Relaxed structures: HfZn2

The amount of Ta in HfZn2 was varied, by putting it in place of one Hf atom in cells of 48, 24 and 12 atoms. In each cell the atoms and the lattice relaxed.

HfZn2 (Fd-3m), relaxed in rSCAN (GPAW):
{"group": "Fd-3m", "origin": 2, "cell": {"a": 7.275}, "sites": [["Hf", "8b", 0.125, 0.125, 0.625], ["Zn", "16c", 0, 0, 0]]}

Ta substituting for Hf in HfZn2 (Fd-3m), 6.25% Ta, relaxed in r2SCAN (VASP):
{"group": "F-43m", "cell": {"a": 14.527}, "sites": [["Hf", "4b", 0, 0, 0.5], ["Hf", "16e", 0.1223, 0.1223, 0.1223], ["Hf", "16e", 0.1257, 0.1257, 0.6257], ["Hf", "24g", 0.0013, 0.25, 0.25], ["Ta", "4a", 0, 0, 0], ["Zn", "16e", 0.1875, 0.1875, 0.3125], ["Zn", "16e", 0.1875, 0.1875, 0.8125], ["Zn", "48h", 0.0621, 0.0621, 0.8136], ["Zn", "48h", 0.0625, 0.0625, 0.3123]]}

Ta substituting for Hf in HfZn2 (Fd-3m), 6.25% Ta, relaxed in PBEsol (VASP):
{"group": "F-43m", "cell": {"a": 14.438}, "sites": [["Hf", "4b", 0, 0, 0.5], ["Hf", "16e", 0.1225, 0.1225, 0.1225], ["Hf", "16e", 0.1256, 0.1256, 0.6256], ["Hf", "24g", 0.0014, 0.25, 0.25], ["Ta", "4a", 0, 0, 0], ["Zn", "16e", 0.1874, 0.1874, 0.3126], ["Zn", "16e", 0.1875, 0.1875, 0.8125], ["Zn", "48h", 0.0621, 0.0621, 0.8137], ["Zn", "48h", 0.0625, 0.0625, 0.3123]]}

Ta substituting for Hf in HfZn2 (Fd-3m), 25% Ta, relaxed in rSCAN (GPAW):
{"group": "P-4m2", "cell": {"a": 5.1, "c": 7.222}, "sites": [["Hf", "1b", 0.5, 0.5, 0], ["Hf", "2g", 0, 0.5, 0.2577], ["Ta", "1d", 0, 0, 0.5], ["Zn", "4j", 0, 0.248, 0.8725], ["Zn", "4k", 0.2479, 0.5, 0.6235]]}
